Relaxed structures: Cs2PbO3

In Cs2PbO3, a fraction x of the Cs atoms was replaced by K. Every composition used one cell of 12 atoms with 4 of these sites, and the atoms and the lattice relaxed.

K2PbO3 (Cmcm), unstable to distortion according to a learned potential, relaxed in PBEsol (Quantum ESPRESSO):
{"group": "Cmcm", "cell": {"a": 10.446, "b": 7.117, "c": 5.989}, "sites": [["K", "8g", 0.1657, 0.3547, 0.75], ["O", "4c", 0, 0.3803, 0.25], ["O", "8e", 0.1372, 0, 0], ["Pb", "4c", 0, 0.0975, 0.25]]}
